SrCa3O12 (C2)

SrCa3O12 was derived from CaO3 (Aea2) by replacing 25% of the Ca by Mg in an ordered pattern, then replacing Mg by Sr.

The geometry is from r2SCAN (VASP, 520 eV cutoff) under symmetry constraints. Single-point runs followed with the hybrid HSE06 (Quantum ESPRESSO). Values from PBEsol (VASP) follow a separate relaxation.

Computing times, on virtual CPUs of a shared Intel Xeon server
Method | k-points | One run
r2SCAN (VASP) | 5×5×5 | not given
PBEsol (VASP) | 5×5×5 | not given
mBJ (VASP) | 5×5×5 | not given
HSE06 (Quantum ESPRESSO) | 3×3×3 | 56 min on 16 CPUs
r2SCAN0 (VASP) | 3×3×3 | not given
One run is the wall time to compute the 16-atom cell from scratch, at fixed geometry with those k-points, plus any analysis of its bands, orbitals and charges, which differs between methods.

The HSE06 k-mesh misses a band edge, which was reached by a step of 0.11 eV along the r2SCAN bands. Optical values are for the mean permittivity over polarisations, from direct transitions, broadened by 0.1 eV or more, and lack excitons, local fields and phonons. They have a k-mesh of their own (8×8×8), which can leave them a few per cent off. For HSE06 they come from the transitions of r2SCAN, all moved by the difference between the direct gaps, which can jump by a few tenths of an eV where that gap changes its k-point or its bands. In tests on transparent crystals, the index at 589 nm was typically 11% too high in PBEsol and 6% too high in r2SCAN, and 3 or 4% off with the hybrid HSE06.

Band gap (eV): r2SCAN gives 2.92, HSE06 gives 4.51, PBEsol gives 2.31
Formation energy (eV/atom): r2SCAN gives −1.573, PBEsol gives −1.528
Volume per atom (Å³): r2SCAN gives 12.70, PBEsol gives 12.52
Reflectance at 589 nm (%): r2SCAN gives 8.4, HSE06 gives 6.9, PBEsol gives 10.4

In r2SCAN the gap is direct; the valence edge is mainly O p. r2SCAN0 typically makes a semiconductor's gap 0.7 eV too wide. The hybrid r2SCAN0 in the program VASP disagrees on the band gap, giving 5.76 eV.

At 0 K, the machine-learned potential SevenNet-l3i5 finds no imaginary vibration in a supercell of 64 atoms.

The crystal is monoclinic (C2). Its primitive cell in POSCAR format:
SrCa3O12
1.0
0 0 5.7516
-0.0057 -6.122 0
5.7673 -3.0548 -2.8758
O Sr Ca
12 1 3
Direct
0.46 0 0
0.9773 0.5 0
0.2276 0.7479 0.5037
0.7239 0.2521 0.4963
0.6744 0.7864 0.1331
0.203 0.2955 0.1459
0.057 0.7045 0.8541
0.5413 0.2136 0.8669
0.8072 0.1708 0.3634
0.3212 0.6538 0.3848
0.9364 0.3462 0.6152
0.4438 0.8292 0.6366
0.9997 0 0
0.4988 0.5 0
0.7446 0.7544 0.4947
0.2499 0.2456 0.5053